Relaxed structures: In3GaSe3S

In In3GaSe3S, one S atom in 4 was replaced by P, As or Te. All runs used one cell of 32 atoms, in which the atoms and the lattice relaxed.

P substituting for S in In3GaSe3S (P3m1), 1 in 4, spin-polarized, relaxed in PBE+D3(BJ) (VASP):
{"group": "P3m1", "cell": {"a": 7.892, "c": 16.253}, "sites": [["Ga", "1a", 0, 0, 0.8385], ["Ga", "3d", 0.5002, 0.0004, 0.8391], ["In", "1a", 0, 0, 0.6772], ["In", "1b", "1/3", "2/3", 0.1579], ["In", "1b", "1/3", "2/3", 0.3297], ["In", "3d", 0.3202, 0.1601, 0.1549], ["In", "3d", 0.3347, 0.1674, 0.3274], ["In", "3d", 0.5003, 0.0006, 0.6773], ["P", "1a", 0, 0, 0.0789], ["S", "3d", 0.5005, 0.0011, 0.0906], ["Se", "1a", 0, 0, 0.4095], ["Se", "1b", "1/3", "2/3", 0.596], ["Se", "1b", "1/3", "2/3", 0.906], ["Se", "3d", 0.3324, 0.1662, 0.9062], ["Se", "3d", 0.3333, 0.1667, 0.5954], ["Se", "3d", 0.5004, 0.0009, 0.4112]]}

As substituting for S in In3GaSe3S (P3m1), 1 in 4, spin-polarized, relaxed in PBE+D3(BJ) (VASP):
{"group": "P3m1", "cell": {"a": 7.909, "c": 16.295}, "sites": [["As", "1a", 0, 0, 0.0737], ["Ga", "1a", 0, 0, 0.8369], ["Ga", "3d", 0, 0.5, 0.8383], ["In", "1a", 0, 0, 0.6761], ["In", "1b", "1/3", "2/3", 0.1586], ["In", "1b", "1/3", "2/3", 0.3301], ["In", "3d", 0.3233, 0.1617, 0.1567], ["In", "3d", 0.3352, 0.1676, 0.3287], ["In", "3d", 0.5002, 0.0004, 0.6768], ["S", "3d", 0.5006, 0.0012, 0.092], ["Se", "1a", 0, 0, 0.41], ["Se", "1b", "1/3", "2/3", 0.5959], ["Se", "1b", "1/3", "2/3", 0.9053], ["Se", "3d", 0.3323, 0.1662, 0.9047], ["Se", "3d", 0.3338, 0.1669, 0.5953], ["Se", "3d", 0.5001, 0.0002, 0.4119]]}

Te substituting for S in In3GaSe3S (P3m1), 1 in 4, relaxed in PBE+D3(BJ) (VASP):
{"group": "P3m1", "cell": {"a": 7.893, "c": 16.767}, "sites": [["Ga", "1a", 0, 0, 0.8314], ["Ga", "3d", 0.0016, 0.5008, 0.8317], ["In", "1a", 0, 0, 0.675], ["In", "1b", "1/3", "2/3", 0.1641], ["In", "1b", "1/3", "2/3", 0.331], ["In", "3d", 0.001, 0.5005, 0.6752], ["In", "3d", 0.3354, 0.1677, 0.3324], ["In", "3d", 0.341, 0.1705, 0.1662], ["S", "3d", 0.5003, 0.0005, 0.096], ["Se", "1a", 0, 0, 0.4106], ["Se", "1b", "1/3", "2/3", 0.5951], ["Se", "1b", "1/3", "2/3", 0.8994], ["Se", "3d", 0.0014, 0.5007, 0.4121], ["Se", "3d", 0.3337, 0.1669, 0.5958], ["Se", "3d", 0.3346, 0.1673, 0.8973], ["Te", "1a", 0, 0, 0.0731]]}
